Relaxed structures: CoPt3

In CoPt3, one Co atom in 8 was replaced by Be, Hf or Ta. All runs used one cell of 32 atoms, in which the atoms and the lattice relaxed.

CoPt3 (Pm-3m), spin-polarized, relaxed in HSEsol:
{"group": "Pm-3m", "cell": {"a": 3.845}, "sites": [["Co", "1a", 0, 0, 0], ["Pt", "3c", 0, 0.5, 0.5]]}

Be substituting for Co in CoPt3 (Pm-3m), 1 in 8, spin-polarized, relaxed in r2SCAN:
{"group": "Pm-3m", "cell": {"a": 7.726}, "sites": [["Be", "1a", 0, 0, 0], ["Co", "1b", 0.5, 0.5, 0.5], ["Co", "3c", 0, 0.5, 0.5], ["Co", "3d", 0, 0, 0.5], ["Pt", "12i", 0, 0.2485, 0.2485], ["Pt", "12j", 0.2496, 0.2496, 0.5]]}

Be substituting for Co in CoPt3 (Pm-3m), 1 in 8, spin-polarized, relaxed in PBEsol:
{"group": "Pm-3m", "cell": {"a": 7.653}, "sites": [["Be", "1a", 0, 0, 0], ["Co", "1b", 0.5, 0.5, 0.5], ["Co", "3c", 0, 0.5, 0.5], ["Co", "3d", 0, 0, 0.5], ["Pt", "12i", 0, 0.249, 0.249], ["Pt", "12j", 0.2497, 0.2497, 0.5]]}

Be substituting for Co in CoPt3 (Pm-3m), 1 in 8, spin-polarized, relaxed in HSEsol:
{"group": "Pm-3m", "cell": {"a": 7.674}, "sites": [["Be", "1a", 0, 0, 0], ["Co", "1b", 0.5, 0.5, 0.5], ["Co", "3c", 0, 0.5, 0.5], ["Co", "3d", 0, 0, 0.5], ["Pt", "12i", 0, 0.248, 0.248], ["Pt", "12j", 0.2495, 0.2495, 0.5]]}

Be substituting for Co in CoPt3 (Pm-3m), 1 in 8, spin-polarized, relaxed in HSE06:
{"group": "Pm-3m", "cell": {"a": 7.744}, "sites": [["Be", "1a", 0, 0, 0], ["Co", "1b", 0.5, 0.5, 0.5], ["Co", "3c", 0, 0.5, 0.5], ["Co", "3d", 0, 0, 0.5], ["Pt", "12i", 0, 0.2476, 0.2476], ["Pt", "12j", 0.2494, 0.2494, 0.5]]}

Hf substituting for Co in CoPt3 (Pm-3m), 1 in 8, spin-polarized, relaxed in r2SCAN:
{"group": "Pm-3m", "cell": {"a": 7.781}, "sites": [["Co", "1b", 0.5, 0.5, 0.5], ["Co", "3c", 0, 0.5, 0.5], ["Co", "3d", 0, 0, 0.5], ["Hf", "1a", 0, 0, 0], ["Pt", "12i", 0, 0.253, 0.253], ["Pt", "12j", 0.251, 0.251, 0.5]]}

Hf substituting for Co in CoPt3 (Pm-3m), 1 in 8, spin-polarized, relaxed in PBEsol:
{"group": "Pm-3m", "cell": {"a": 7.707}, "sites": [["Co", "1b", 0.5, 0.5, 0.5], ["Co", "3c", 0, 0.5, 0.5], ["Co", "3d", 0, 0, 0.5], ["Hf", "1a", 0, 0, 0], ["Pt", "12i", 0, 0.2534, 0.2534], ["Pt", "12j", 0.251, 0.251, 0.5]]}

Hf substituting for Co in CoPt3 (Pm-3m), 1 in 8, spin-polarized, relaxed in HSEsol:
{"group": "Pm-3m", "cell": {"a": 7.727}, "sites": [["Co", "1b", 0.5, 0.5, 0.5], ["Co", "3c", 0, 0.5, 0.5], ["Co", "3d", 0, 0, 0.5], ["Hf", "1a", 0, 0, 0], ["Pt", "12i", 0, 0.2527, 0.2527], ["Pt", "12j", 0.2507, 0.2507, 0.5]]}

Hf substituting for Co in CoPt3 (Pm-3m), 1 in 8, spin-polarized, relaxed in HSE06:
{"group": "Pm-3m", "cell": {"a": 7.797}, "sites": [["Co", "1b", 0.5, 0.5, 0.5], ["Co", "3c", 0, 0.5, 0.5], ["Co", "3d", 0, 0, 0.5], ["Hf", "1a", 0, 0, 0], ["Pt", "12i", 0, 0.2525, 0.2525], ["Pt", "12j", 0.2507, 0.2507, 0.5]]}

Ta substituting for Co in CoPt3 (Pm-3m), 1 in 8, spin-polarized, relaxed in r2SCAN:
{"group": "Pm-3m", "cell": {"a": 7.769}, "sites": [["Co", "1b", 0.5, 0.5, 0.5], ["Co", "3c", 0, 0.5, 0.5], ["Co", "3d", 0, 0, 0.5], ["Pt", "12i", 0, 0.2508, 0.2508], ["Pt", "12j", 0.2505, 0.2505, 0.5], ["Ta", "1a", 0, 0, 0]]}

Ta substituting for Co in CoPt3 (Pm-3m), 1 in 8, spin-polarized, relaxed in PBEsol:
{"group": "Pm-3m", "cell": {"a": 7.694}, "sites": [["Co", "1b", 0.5, 0.5, 0.5], ["Co", "3c", 0, 0.5, 0.5], ["Co", "3d", 0, 0, 0.5], ["Pt", "12i", 0, 0.2515, 0.2515], ["Pt", "12j", 0.2507, 0.2507, 0.5], ["Ta", "1a", 0, 0, 0]]}

Ta substituting for Co in CoPt3 (Pm-3m), 1 in 8, spin-polarized, relaxed in HSEsol:
{"group": "Pm-3m", "cell": {"a": 7.715}, "sites": [["Co", "1b", 0.5, 0.5, 0.5], ["Co", "3c", 0, 0.5, 0.5], ["Co", "3d", 0, 0, 0.5], ["Pt", "12i", 0, 0.2504, 0.2504], ["Pt", "12j", 0.2503, 0.2503, 0.5], ["Ta", "1a", 0, 0, 0]]}

Ta substituting for Co in CoPt3 (Pm-3m), 1 in 8, spin-polarized, relaxed in HSE06:
{"group": "Pm-3m", "cell": {"a": 7.784}, "sites": [["Co", "1b", 0.5, 0.5, 0.5], ["Co", "3c", 0, 0.5, 0.5], ["Co", "3d", 0, 0, 0.5], ["Pt", "12i", 0, 0.25, 0.25], ["Pt", "12j", 0.2502, 0.2502, 0.5], ["Ta", "1a", 0, 0, 0]]}
